Relaxed structures: In5As2Sb3

Hydrostatic pressure was applied to In5As2Sb3. The atoms and the lattice relaxed at each pressure.

In5As2Sb3 (started in R3m), at 0.5 GPa, relaxed in PBE (VASP):
{"group": "Cm", "cell": {"a": 7.891, "b": 4.555, "c": 18.732, "beta": 98.07}, "sites": [["As", "2a", 0.1481, 0.5, 0.9445], ["As", "2a", 0.2523, 0, 0.7576], ["In", "2a", 0.0997, 0.5, 0.7997], ["In", "2a", 0.2045, 0, 0.6139], ["In", "2a", 0.3016, 0.5, 0.4049], ["In", "2a", 0.3988, 0, 0.1955], ["In", "2a", 0.4952, 0.5, 0.9857], ["Sb", "2a", 0.0472, 0, 0.1406], ["Sb", "2a", 0.3527, 0.5, 0.5582], ["Sb", "2a", 0.4498, 0, 0.3493]]}

In5As2Sb3 (started in R3m), at 1 GPa, relaxed in PBE (VASP):
{"group": "Cm", "cell": {"a": 7.86, "b": 4.538, "c": 18.661, "beta": 98.07}, "sites": [["As", "2a", 0.2477, 0.5, 0.2423], ["As", "2a", 0.3519, 0, 0.0555], ["In", "2a", 0.0048, 0, 0.0143], ["In", "2a", 0.1011, 0.5, 0.8045], ["In", "2a", 0.1984, 0, 0.5951], ["In", "2a", 0.2955, 0.5, 0.386], ["In", "2a", 0.4004, 0, 0.2003], ["Sb", "2a", 0.0502, 0.5, 0.6507], ["Sb", "2a", 0.1473, 0, 0.4418], ["Sb", "2a", 0.4528, 0.5, 0.8595]]}

In5As2Sb3 (started in R3m), at 2 GPa, relaxed in PBE (VASP):
{"group": "Cm", "cell": {"a": 7.804, "b": 4.505, "c": 18.534, "beta": 98.07}, "sites": [["As", "2a", 0.1481, 0.5, 0.9445], ["As", "2a", 0.2525, 0, 0.758], ["In", "2a", 0.0996, 0.5, 0.7996], ["In", "2a", 0.2045, 0, 0.6142], ["In", "2a", 0.3019, 0.5, 0.405], ["In", "2a", 0.3988, 0, 0.1955], ["In", "2a", 0.4951, 0.5, 0.9855], ["Sb", "2a", 0.047, 0, 0.1403], ["Sb", "2a", 0.3526, 0.5, 0.5582], ["Sb", "2a", 0.4499, 0, 0.3492]]}
